Relaxed structures: RuO2

In RuO2, one O atom in 32 was replaced by N or S. All runs used one cell of 48 atoms, in which the atoms and the lattice relaxed.

RuO2 (Pa-3), relaxed in r2SCAN+rVV10:
{"group": "Pa-3", "cell": {"a": 4.827}, "sites": [["O", "8c", 0.1488, 0.1488, 0.1488], ["Ru", "4b", 0, 0, 0.5]]}

N substituting for O in RuO2 (Pa-3), 1 in 32, relaxed in r2SCAN:
{"group": "R3", "cell": {"a": 13.689, "c": 8.384}, "sites": [["N", "3a", 0, 0, 0.3508], ["O", "3a", 0, 0, 0.6475], ["O", "9b", 0.0037, 0.5022, 0.6496], ["O", "9b", 0.0152, 0.8827, 0.8821], ["O", "9b", 0.017, 0.3838, 0.8834], ["O", "9b", 0.0335, 0.8181, 0.2173], ["O", "9b", 0.0495, 0.6998, 0.4505], ["O", "9b", 0.0506, 0.2011, 0.4514], ["O", "9b", 0.1323, 0.0151, 0.1151], ["O", "9b", 0.1501, 0.4501, 0.4501], ["O", "9b", 0.167, 0.3341, 0.6845], ["O", "9b", 0.1834, 0.7164, 0.2165], ["Ru", "3a", 0, 0, 0.9981], ["Ru", "9b", 0.0003, 0.7507, 0.0004], ["Ru", "9b", 0.0006, 0.2499, 0], ["Ru", "9b", 0.0835, 0.9162, 0.6666], ["Ru", "9b", 0.1615, 0.0798, 0.3338], ["Ru", "9b", 0.1664, 0.8331, 0.3333]]}

N substituting for O in RuO2 (Pa-3), 1 in 32, relaxed in PBEsol:
{"group": "R3", "cell": {"a": 13.63, "c": 8.345}, "sites": [["N", "3a", 0, 0, 0.3508], ["O", "3a", 0, 0, 0.6474], ["O", "9b", 0.0033, 0.5019, 0.6494], ["O", "9b", 0.0152, 0.8827, 0.8822], ["O", "9b", 0.0168, 0.3837, 0.8833], ["O", "9b", 0.0336, 0.8182, 0.2171], ["O", "9b", 0.0495, 0.6999, 0.4505], ["O", "9b", 0.0505, 0.2012, 0.4514], ["O", "9b", 0.1324, 0.0151, 0.1153], ["O", "9b", 0.1502, 0.4502, 0.4501], ["O", "9b", 0.1669, 0.334, 0.6846], ["O", "9b", 0.1833, 0.7163, 0.2164], ["Ru", "3a", 0, 0, 0.9985], ["Ru", "9b", 0.0002, 0.7506, 0.0004], ["Ru", "9b", 0.0004, 0.25, 0], ["Ru", "9b", 0.0835, 0.9163, 0.6666], ["Ru", "9b", 0.1619, 0.0801, 0.3338], ["Ru", "9b", 0.1665, 0.8331, 0.3333]]}

N substituting for O in RuO2 (Pa-3), 1 in 32, relaxed in r2SCAN+rVV10:
{"group": "R3", "cell": {"a": 13.656, "c": 8.364}, "sites": [["N", "3a", 0, 0, 0.3512], ["O", "3a", 0, 0, 0.6471], ["O", "9b", 0.0035, 0.502, 0.6492], ["O", "9b", 0.015, 0.8826, 0.882], ["O", "9b", 0.0167, 0.3837, 0.8833], ["O", "9b", 0.0336, 0.8183, 0.2171], ["O", "9b", 0.0493, 0.6999, 0.4506], ["O", "9b", 0.0505, 0.2013, 0.4515], ["O", "9b", 0.1322, 0.0149, 0.1152], ["O", "9b", 0.1503, 0.4502, 0.4502], ["O", "9b", 0.167, 0.3341, 0.6849], ["O", "9b", 0.1831, 0.7163, 0.2164], ["Ru", "3a", 0, 0, 0.9982], ["Ru", "9b", 0.0002, 0.7507, 0.0004], ["Ru", "9b", 0.0005, 0.25, 0], ["Ru", "9b", 0.0835, 0.9162, 0.6666], ["Ru", "9b", 0.1617, 0.0799, 0.3338], ["Ru", "9b", 0.1664, 0.8331, 0.3333]]}

S substituting for O in RuO2 (Pa-3), 1 in 32, relaxed in r2SCAN:
{"group": "R3", "cell": {"a": 13.845, "c": 8.342}, "sites": [["O", "3a", 0, 0, 0.635], ["O", "9b", 0.0109, 0.5056, 0.6477], ["O", "9b", 0.0144, 0.8835, 0.8816], ["O", "9b", 0.0179, 0.3838, 0.8832], ["O", "9b", 0.0316, 0.8145, 0.2184], ["O", "9b", 0.0495, 0.2045, 0.4537], ["O", "9b", 0.0502, 0.6997, 0.4499], ["O", "9b", 0.1354, 0.0171, 0.1146], ["O", "9b", 0.1503, 0.4504, 0.4479], ["O", "9b", 0.167, 0.833, 0.6853], ["O", "9b", 0.1796, 0.7168, 0.2172], ["Ru", "3a", 0, 0, 0.9997], ["Ru", "9b", 0.0008, 0.5006, 0.0003], ["Ru", "9b", 0.0845, 0.9152, 0.6661], ["Ru", "9b", 0.0851, 0.4174, 0.6658], ["Ru", "9b", 0.0856, 0.6681, 0.6665], ["Ru", "9b", 0.1762, 0.0878, 0.3346], ["S", "3a", 0, 0, 0.3668]]}

S substituting for O in RuO2 (Pa-3), 1 in 32, relaxed in PBEsol:
{"group": "R3", "cell": {"a": 13.784, "c": 8.302}, "sites": [["O", "3a", 0, 0, 0.6362], ["O", "9b", 0.011, 0.5056, 0.6475], ["O", "9b", 0.0144, 0.8835, 0.882], ["O", "9b", 0.0176, 0.3836, 0.8832], ["O", "9b", 0.0316, 0.8144, 0.2183], ["O", "9b", 0.0491, 0.2041, 0.4534], ["O", "9b", 0.0501, 0.6998, 0.4497], ["O", "9b", 0.1355, 0.0172, 0.1149], ["O", "9b", 0.1506, 0.4504, 0.4478], ["O", "9b", 0.1668, 0.3336, 0.6852], ["O", "9b", 0.1796, 0.7165, 0.2175], ["Ru", "3a", 0, 0, 0.0007], ["Ru", "9b", 0.0008, 0.5006, 0.0003], ["Ru", "9b", 0.0843, 0.9154, 0.6661], ["Ru", "9b", 0.085, 0.4171, 0.6657], ["Ru", "9b", 0.0856, 0.6682, 0.6665], ["Ru", "9b", 0.1767, 0.0881, 0.3345], ["S", "3a", 0, 0, 0.3653]]}

S substituting for O in RuO2 (Pa-3), 1 in 32, relaxed in r2SCAN+rVV10:
{"group": "R3", "cell": {"a": 13.812, "c": 8.321}, "sites": [["O", "3a", 0, 0, 0.6344], ["O", "9b", 0.0109, 0.5056, 0.6472], ["O", "9b", 0.0141, 0.8834, 0.8815], ["O", "9b", 0.0177, 0.3837, 0.8831], ["O", "9b", 0.0317, 0.8147, 0.2182], ["O", "9b", 0.0492, 0.2046, 0.4538], ["O", "9b", 0.05, 0.6998, 0.4499], ["O", "9b", 0.1352, 0.0169, 0.1148], ["O", "9b", 0.1506, 0.4505, 0.448], ["O", "9b", 0.167, 0.833, 0.6856], ["O", "9b", 0.1793, 0.7166, 0.2172], ["Ru", "3a", 0, 0, 0.9998], ["Ru", "9b", 0.0008, 0.5006, 0.0003], ["Ru", "9b", 0.0845, 0.9152, 0.6662], ["Ru", "9b", 0.0851, 0.4173, 0.6658], ["Ru", "9b", 0.0856, 0.6681, 0.6665], ["Ru", "9b", 0.1763, 0.0878, 0.3346], ["S", "3a", 0, 0, 0.3678]]}
